Relaxed structures: TiTa3Nb2N6

In TiTa3Nb2N6, every Nb atom was replaced by V or Zr. Each began in the structure of TiTa3Nb2N6, and the atoms and the lattice relaxed within its symmetry.

TiTa3Nb2N6 (R32), relaxed in PBEsol (our DFT code):
{"group": "R32", "cell": {"a": 5.103, "c": 16.372}, "sites": [["N", "18f", 0.0001, 0.331, 0.0835], ["Nb", "6c", 0, 0, 0.3333], ["Ta", "9e", 0, 0.6667, 0.5], ["Ti", "3a", 0, 0, 0]]}

TiTa3Nb2N6 (R32), relaxed in optB86b-vdW (VASP):
{"group": "R32", "cell": {"a": 5.127, "c": 16.519}, "sites": [["N", "18f", 0, 0.3312, 0.0834], ["Nb", "6c", 0, 0, 0.3333], ["Ta", "9e", 0, 0.6667, 0.5], ["Ti", "3a", 0, 0, 0]]}

TiTa3Nb2N6 (R32), relaxed in BEEF-vdW (VASP):
{"group": "R32", "cell": {"a": 5.151, "c": 16.612}, "sites": [["N", "18f", 0, 0.3313, 0.0836], ["Nb", "6c", 0, 0, 0.3333], ["Ta", "9e", 0, 0.6668, 0.5], ["Ti", "3a", 0, 0, 0]]}

TiTa3Nb2N6 (R32), relaxed in r2SCAN+SOC (our DFT code):
{"group": "R32", "cell": {"a": 5.119, "c": 16.548}, "sites": [["N", "18f", 0, 0.3312, 0.9162], ["Nb", "6c", 0, 0, 0.3333], ["Ta", "9e", 0, 0.6668, 0.5], ["Ti", "3a", 0, 0, 0]]}

TiTa3Nb2N6 (R32), relaxed in HSE03 (our DFT code):
{"group": "R32", "cell": {"a": 5.103, "c": 16.446}, "sites": [["N", "18f", 0, 0.3312, 0.9165], ["Nb", "6c", 0, 0, 0.3333], ["Ta", "9e", 0, 0.6669, 0.5], ["Ti", "3a", 0, 0, 0]]}

TiTa3Nb2N6 (R32), relaxed in HSE06 (our DFT code):
{"group": "R32", "cell": {"a": 5.1, "c": 16.445}, "sites": [["N", "18f", 0, 0.3312, 0.9165], ["Nb", "6c", 0, 0, 0.3333], ["Ta", "9e", 0, 0.6669, 0.5], ["Ti", "3a", 0, 0, 0]]}

TiTa3Nb2N6 (R32), relaxed in BLYP (SIESTA):
{"group": "R32", "cell": {"a": 5.209, "c": 16.858}, "sites": [["N", "18f", 0, 0.3315, 0.0839], ["Nb", "6c", 0, 0, 0.3333], ["Ta", "9e", 0, 0.6667, 0.5], ["Ti", "3a", 0, 0, 0]]}

TiTa3V2N6 (R32), relaxed in PBEsol (our DFT code):
{"group": "R32", "cell": {"a": 5.006, "c": 15.927}, "sites": [["N", "18f", 0.0003, 0.3372, 0.0802], ["Ta", "9e", 0, 0.6666, 0.5], ["Ti", "3a", 0, 0, 0], ["V", "6c", 0, 0, 0.3333]]}

TiTa3V2N6 (R32), relaxed in optB86b-vdW (VASP):
{"group": "R32", "cell": {"a": 5.033, "c": 16.074}, "sites": [["N", "18f", 0.0003, 0.337, 0.0802], ["Ta", "9e", 0, 0.6667, 0.5], ["Ti", "3a", 0, 0, 0], ["V", "6c", 0, 0, 0.3333]]}

TiTa3V2N6 (R32), relaxed in BEEF-vdW (VASP):
{"group": "R32", "cell": {"a": 5.06, "c": 16.167}, "sites": [["N", "18f", 0.0002, 0.3366, 0.0805], ["Ta", "9e", 0, 0.6669, 0.5], ["Ti", "3a", 0, 0, 0], ["V", "6c", 0, 0, 0.3333]]}

TiTa3V2N6 (R32), relaxed in r2SCAN+SOC (our DFT code):
{"group": "R32", "cell": {"a": 5.024, "c": 16.077}, "sites": [["N", "18f", 0.0001, 0.3364, 0.0805], ["Ta", "9e", 0, 0.6669, 0.5], ["Ti", "3a", 0, 0, 0], ["V", "6c", 0, 0, 0.3333]]}

TiTa3V2N6 (R32), relaxed in HSE03 (our DFT code):
{"group": "R32", "cell": {"a": 5.007, "c": 15.992}, "sites": [["N", "18f", 0.0001, 0.3358, 0.0803], ["Ta", "9e", 0, 0.6672, 0.5], ["Ti", "3a", 0, 0, 0], ["V", "6c", 0, 0, 0.3333]]}

TiTa3V2N6 (R32), relaxed in HSE06 (our DFT code):
{"group": "R32", "cell": {"a": 5.003, "c": 15.994}, "sites": [["N", "18f", 0, 0.3357, 0.0802], ["Ta", "9e", 0, 0.6672, 0.5], ["Ti", "3a", 0, 0, 0], ["V", "6c", 0, 0, 0.3333]]}

TiTa3Zr2N6 (R32), relaxed in PBEsol (our DFT code):
{"group": "R32", "cell": {"a": 5.205, "c": 16.374}, "sites": [["N", "18f", 0.0001, 0.3272, 0.0859], ["Ta", "9e", 0, 0.6664, 0.5], ["Ti", "3a", 0, 0, 0], ["Zr", "6c", 0, 0, 0.3332]]}

TiTa3Zr2N6 (R32), relaxed in optB86b-vdW (VASP):
{"group": "R32", "cell": {"a": 5.232, "c": 16.518}, "sites": [["N", "18f", 0.0001, 0.3275, 0.0858], ["Ta", "9e", 0, 0.6663, 0.5], ["Ti", "3a", 0, 0, 0], ["Zr", "6c", 0, 0, 0.3333]]}

TiTa3Zr2N6 (R32), relaxed in BEEF-vdW (VASP):
{"group": "R32", "cell": {"a": 5.258, "c": 16.61}, "sites": [["N", "18f", 0.0001, 0.3278, 0.0859], ["Ta", "9e", 0, 0.6661, 0.5], ["Ti", "3a", 0, 0, 0], ["Zr", "6c", 0, 0, 0.3333]]}

TiTa3Zr2N6 (R32), relaxed in r2SCAN+SOC (our DFT code):
{"group": "R32", "cell": {"a": 5.226, "c": 16.528}, "sites": [["N", "18f", 0.0001, 0.3278, 0.0861], ["Ta", "9e", 0, 0.666, 0.5], ["Ti", "3a", 0, 0, 0], ["Zr", "6c", 0, 0, 0.3333]]}

TiTa3Zr2N6 (R32), relaxed in HSE03 (our DFT code):
{"group": "R32", "cell": {"a": 5.214, "c": 16.43}, "sites": [["N", "18f", 0.0001, 0.3278, 0.0858], ["Ta", "9e", 0, 0.6659, 0.5], ["Ti", "3a", 0, 0, 0], ["Zr", "6c", 0, 0, 0.3332]]}

TiTa3Zr2N6 (R32), relaxed in HSE06 (our DFT code):
{"group": "R32", "cell": {"a": 5.211, "c": 16.427}, "sites": [["N", "18f", 0.0001, 0.3278, 0.0858], ["Ta", "9e", 0, 0.6658, 0.5], ["Ti", "3a", 0, 0, 0], ["Zr", "6c", 0, 0, 0.3332]]}

TiTa3Zr2N6 (R32), relaxed in BLYP (SIESTA):
{"group": "R32", "cell": {"a": 5.314, "c": 16.85}, "sites": [["N", "18f", 0.0001, 0.3283, 0.0862], ["Ta", "9e", 0, 0.6659, 0.5], ["Ti", "3a", 0, 0, 0], ["Zr", "6c", 0, 0, 0.3333]]}

TiTa3V2N6 (R32), held on the lattice of TiTa3Nb2N6, relaxed in r2SCAN (our DFT code):
{"group": "R32", "cell": {"a": 5.12, "c": 16.55}, "sites": [["N", "18f", 0.0001, 0.336, 0.0812], ["Ta", "9e", 0, 0.6673, 0.5], ["Ti", "3a", 0, 0, 0], ["V", "6c", 0, 0, 0.3333]]}

TiTa3V2N6 (R32), held on the lattice of TiTa3Nb2N6, relaxed in PBEsol (our DFT code):
{"group": "R32", "cell": {"a": 5.103, "c": 16.372}, "sites": [["N", "18f", 0.0002, 0.337, 0.081], ["Ta", "9e", 0, 0.6669, 0.5], ["Ti", "3a", 0, 0, 0], ["V", "6c", 0, 0, 0.3333]]}

TiTa3V2N6 (R32), held on the lattice of TiTa3Nb2N6, relaxed in optB86b-vdW (VASP):
{"group": "R32", "cell": {"a": 5.127, "c": 16.52}, "sites": [["N", "18f", 0.0002, 0.3368, 0.0809], ["Ta", "9e", 0, 0.667, 0.5], ["Ti", "3a", 0, 0, 0], ["V", "6c", 0, 0, 0.3333]]}

TiTa3V2N6 (R32), held on the lattice of TiTa3Nb2N6, relaxed in BEEF-vdW (VASP):
{"group": "R32", "cell": {"a": 5.151, "c": 16.613}, "sites": [["N", "18f", 0.0001, 0.3364, 0.0812], ["Ta", "9e", 0, 0.6672, 0.5], ["Ti", "3a", 0, 0, 0], ["V", "6c", 0, 0, 0.3332]]}

TiTa3V2N6 (R32), held on the lattice of TiTa3Nb2N6, relaxed in r2SCAN+SOC (our DFT code):
{"group": "R32", "cell": {"a": 5.119, "c": 16.548}, "sites": [["N", "18f", 0.0001, 0.336, 0.0812], ["Ta", "9e", 0, 0.6673, 0.5], ["Ti", "3a", 0, 0, 0], ["V", "6c", 0, 0, 0.3333]]}

TiTa3V2N6 (R32), held on the lattice of TiTa3Nb2N6, relaxed in HSE03 (our DFT code):
{"group": "R32", "cell": {"a": 5.103, "c": 16.448}, "sites": [["N", "18f", 0.0001, 0.3352, 0.919], ["Ta", "9e", 0, 0.6676, 0.5], ["Ti", "3a", 0, 0, 0], ["V", "6c", 0, 0, 0.3333]]}

TiTa3V2N6 (R32), held on the lattice of TiTa3Nb2N6, relaxed in HSE06 (our DFT code):
{"group": "R32", "cell": {"a": 5.099, "c": 16.447}, "sites": [["N", "18f", 0.0001, 0.3352, 0.9191], ["Ta", "9e", 0, 0.6676, 0.5], ["Ti", "3a", 0, 0, 0], ["V", "6c", 0, 0, 0.3332]]}
